Relaxed structures: InAlAsBi

The amount of Se in InAlAsBi was varied, by putting it in place of one Bi atom in cells of 28 and 16 atoms. In each cell the atoms and the lattice relaxed.

Se substituting for Bi in InAlAsBi (R3m), 14.3% Se, relaxed in PBEsol (GPAW):
{"group": "R3", "cell": {"a": 11.54, "c": 21.519}, "sites": [["Al", "3a", 0, 0, 0.4929], ["Al", "9b", 0.0546, 0.2395, 0.159], ["Al", "9b", 0.1522, 0.7094, 0.4939], ["As", "3a", 0, 0, 0.3794], ["As", "9b", 0.0489, 0.2397, 0.0449], ["As", "9b", 0.1462, 0.7129, 0.3803], ["Bi", "9b", 0.052, 0.2432, 0.5371], ["Bi", "9b", 0.1453, 0.7221, 0.8727], ["In", "3a", 0, 0, 0.0074], ["In", "9b", 0.047, 0.2379, 0.6715], ["In", "9b", 0.1399, 0.7107, 0.0076], ["Se", "3a", 0, 0, 0.8693]]}

Se substituting for Bi in InAlAsBi (R3m), 25% Se, relaxed in PBEsol (GPAW):
{"group": "R3m", "cell": {"a": 8.698, "c": 21.484}, "sites": [["Al", "3a", 0, 0, 0.5072], ["Al", "9b", 0.1733, 0.3466, 0.8397], ["As", "3a", 0, 0, 0.6212], ["As", "9b", 0.1683, 0.3367, 0.9537], ["Bi", "9b", 0.1668, 0.3337, 0.4617], ["In", "3a", 0, 0, 0.9927], ["In", "9b", 0.1667, 0.3335, 0.3273], ["Se", "3a", 0, 0, 0.1314]]}
